Relaxed structures: BaAl2O4

In BaAl2O4, a fraction x of the Al atoms was replaced by Ga. Every composition used one cell of 14 atoms with 4 of these sites, and the atoms and the lattice relaxed.

Ba2Al3GaO8 (P1), unstable to distortion according to a learned potential, relaxed in PBEsol (our DFT code):
14
Lattice="-0.102 -2.6144 -4.5605 -0.1045 2.6009 -4.5526 8.8454 -0.0043 0.1134" pbc="T T T"
Ba 2.069 -0.049 -8.998
O 8.176 -1.439 -6.133
O 2.08 -0.476 -6.057
Ga 0.322 0.081 -6.064
O 4.14 1.574 -6.11
Al 3.811 -0.156 -6.015
O 4.305 -0.852 -4.479
O 8.728 0.989 -4.404
O 6.594 -0.443 -3.001
Al 4.857 -0.153 -2.965
Al 8.275 0.078 -2.952
O 0.424 -1.352 -2.935
O 4.557 1.58 -2.842
Ba 6.558 -0.037 0.013

Ba2Al3GaO8 (P1), unstable to distortion according to a learned potential, relaxed in HSE06 (our DFT code):
14
Lattice="-0.1024 -2.627 -4.5772 -0.1064 2.6146 -4.5699 8.8809 -0.0069 0.1152" pbc="T T T"
Ba 2.065 -0.028 -9.046
O 8.289 -1.51 -6.153
O 4.162 1.584 -6.158
O 2.099 -0.422 -6.077
Ga 0.323 0.056 -6.088
Al 3.828 -0.137 -6.035
O 4.319 -0.807 -4.492
O 8.761 0.933 -4.42
O 0.341 -1.419 -2.953
O 6.608 -0.401 -3.015
Al 4.875 -0.134 -2.974
Al 8.301 0.05 -2.964
O 4.575 1.589 -2.821
Ba 6.6 -0.022 0.03

BaAlGaO4 (P1), relaxed in vdW-DF3-opt2 (Quantum ESPRESSO):
14
Lattice="-0.0935 -2.6395 -4.6117 -0.0951 2.6457 -4.6152 8.8884 -0.0028 0.0962" pbc="T T T"
Ba 2.076 -0.033 -9.123
O 8.172 -1.367 -6.262
O 2.084 -0.506 -6.139
Al 3.818 -0.158 -6.112
Ga 0.332 0.123 -6.141
O 4.137 1.585 -6.143
O 4.353 -0.922 -4.613
Ba 6.489 2.585 -4.639
O 8.776 1.011 -4.467
O 6.695 -0.539 -3.008
Ga 4.871 -0.155 -3.017
Al 8.346 0.109 -2.99
O 0.534 -1.268 -2.892
O 4.566 1.669 -2.936

BaAlGaO4 (P1), relaxed in r2SCAN (our DFT code):
14
Lattice="-0.0982 -2.633 -4.5932 -0.0987 2.6341 -4.5938 8.9147 -0.001 0.103" pbc="T T T"
Ba 2.066 -0.025 -9.094
O 8.298 -1.449 -6.203
O 2.101 -0.437 -6.09
Al 3.826 -0.137 -6.078
Ga 0.335 0.088 -6.108
O 4.155 1.589 -6.129
O 4.36 -0.884 -4.587
O 8.801 0.96 -4.443
O 6.691 -0.46 -3.008
Ga 4.878 -0.133 -3.002
Al 8.361 0.079 -2.976
O 0.426 -1.356 -2.914
O 4.566 1.672 -2.901
Ba 6.619 -0.039 -0.003

BaAlGaO4 (P1), relaxed in HSE06 (our DFT code):
14
Lattice="-0.1133 -2.6375 -4.6127 -0.1136 2.6342 -4.6108 8.8964 -0.0005 0.1329" pbc="T T T"
Ba 2.041 -0.014 -9.109
O 8.248 -1.449 -6.216
O 2.075 -0.463 -6.111
Al 3.796 -0.14 -6.089
Ga 0.314 0.081 -6.132
O 4.103 1.589 -6.148
O 4.333 -0.869 -4.588
O 8.768 0.949 -4.433
O 6.667 -0.479 -2.998
Ga 4.859 -0.133 -2.996
Al 8.333 0.074 -2.961
O 0.42 -1.359 -2.916
O 4.567 1.674 -2.885
Ba 6.609 -0.02 0.016

BaAlGaO4 (P1), relaxed in LDA (SIESTA):
14
Lattice="-0.076 -2.6067 -4.5225 -0.0768 2.6039 -4.5209 8.7731 -0.0015 0.0619" pbc="T T T"
O 8.069 -1.342 -6.162
O 2.078 -0.504 -6.037
Al 3.795 -0.164 -6.005
Ga 0.347 0.121 -6.026
O 4.125 1.56 -6.004
Ba 6.431 2.541 -4.556
O 4.312 -0.952 -4.535
O 8.681 1.022 -4.414
Ba 2.161 2.553 -4.431
O 6.618 -0.534 -2.96
Ga 4.813 -0.157 -2.971
Al 8.25 0.112 -2.962
O 0.548 -1.249 -2.86
O 4.501 1.647 -2.918

Ba2AlGa3O8 (P1), relaxed in PBEsol (our DFT code):
14
Lattice="-0.1084 -2.6313 -4.6136 -0.1092 2.6525 -4.6259 8.8538 -0.0012 0.1246" pbc="T T T"
Ba 2.051 -0.001 -9.114
O 8.128 -1.265 -6.214
O 1.97 -0.535 -6.107
Ga 3.771 -0.132 -6.122
Al 0.332 0.124 -6.139
O 4.048 1.686 -6.142
O -0.096 1.006 -4.655
O 4.34 -0.96 -4.584
Ga 4.842 -0.139 -3.017
Ga 8.343 0.119 -2.957
O 4.529 1.674 -3.03
O 6.631 -0.591 -2.934
O 0.546 -1.349 -2.828
Ba 6.592 -0.03 -0.022

Ba2AlGa3O8 (P1), relaxed in r2SCAN (our DFT code):
14
Lattice="-0.1034 -2.6409 -4.624 -0.1035 2.6595 -4.6347 8.9201 0 0.113" pbc="T T T"
Ba 2.07 -0.008 -9.148
O 8.257 -1.303 -6.236
O 4.098 1.685 -6.18
O 2.004 -0.487 -6.111
Ga 3.809 -0.126 -6.138
Al 0.349 0.109 -6.149
O -0.089 0.97 -4.666
O 4.378 -0.938 -4.599
O 6.673 -0.533 -2.964
Ga 4.879 -0.132 -3.032
Ga 8.406 0.105 -2.977
O 4.552 1.675 -3.022
O 0.495 -1.39 -2.838
Ba 6.651 -0.033 -0.015

Ba2AlGa3O8 (P1), relaxed in HSE06 (our DFT code):
14
Lattice="-0.1206 -2.6451 -4.6412 -0.119 2.6644 -4.6524 8.9097 0.003 0.1452" pbc="T T T"
Ba 2.033 0.012 -9.174
O 8.234 -1.315 -6.231
Al 0.328 0.101 -6.169
O 4.048 1.693 -6.202
O 1.981 -0.498 -6.124
Ga 3.781 -0.12 -6.148
O -0.106 0.957 -4.682
O 4.359 -0.917 -4.603
Ga 4.862 -0.126 -3.026
Ga 8.386 0.1 -2.957
O 4.555 1.683 -3.009
O 6.653 -0.54 -2.947
O 0.479 -1.405 -2.841
Ba 6.641 -0.007 0.003

BaGa2O4 (C2), relaxed in r2SCAN (our DFT code):
{"group": "C2", "cell": {"a": 9.292, "b": 5.334, "c": 8.928, "beta": 91.89}, "sites": [["Ba", "4c", 0.0099, 0.9925, 0.7428], ["Ga", "4c", 0.1667, 0.5237, 0.0521], ["Ga", "4c", 0.1676, 0.4694, 0.444], ["O", "2a", 0, 0.6977, 0], ["O", "2b", 0, 0.3204, 0.5], ["O", "4c", 0.1699, 0.3894, 0.2429], ["O", "4c", 0.1714, 0.8091, 0.4769], ["O", "4c", 0.1871, 0.2563, 0.9274]]}

BaGa2O4 (C2), relaxed in HSE06 (our DFT code):
{"group": "C2", "cell": {"a": 9.342, "b": 5.343, "c": 8.929, "beta": 92.39}, "sites": [["Ba", "4c", 0.0103, 0.9973, 0.7428], ["Ga", "4c", 0.1663, 0.5212, 0.0523], ["Ga", "4c", 0.1675, 0.4709, 0.4442], ["O", "2a", 0, 0.6942, 0], ["O", "2b", 0, 0.325, 0.5], ["O", "4c", 0.169, 0.3892, 0.2435], ["O", "4c", 0.1727, 0.8105, 0.4747], ["O", "4c", 0.1866, 0.2506, 0.9302]]}

BaGa2O4 (C2), relaxed in LDA (SIESTA):
{"group": "C2", "cell": {"a": 9.115, "b": 5.305, "c": 8.746, "beta": 90.96}, "sites": [["Ba", "4c", 0.0081, 0.9894, 0.7431], ["Ga", "4c", 0.1688, 0.5293, 0.0503], ["Ga", "4c", 0.1688, 0.4667, 0.4439], ["O", "2a", 0, 0.7086, 0], ["O", "2b", 0, 0.3068, 0.5], ["O", "4c", 0.1658, 0.8081, 0.4781], ["O", "4c", 0.1776, 0.3749, 0.2398], ["O", "4c", 0.19, 0.2734, 0.9136]]}
